Relaxed structures: CSi5

In CSi5 at 2 GPa, every Si atom was replaced by Sn or Pb. Each began in the structure of CSi5, and the atoms and the lattice relaxed at 2 GPa within its symmetry.

CSn5 (Imm2), at 2 GPa, relaxed in PBEsol (VASP):
{"group": "Imm2", "cell": {"a": 4.128, "b": 12.683, "c": 6.042}, "sites": [["C", "2a", 0, 0, 0.5031], ["Sn", "2b", 0, 0.5, 0.1772], ["Sn", "4d", 0, 0.1393, 0.2933], ["Sn", "4d", 0, 0.3376, 0.4915]]}
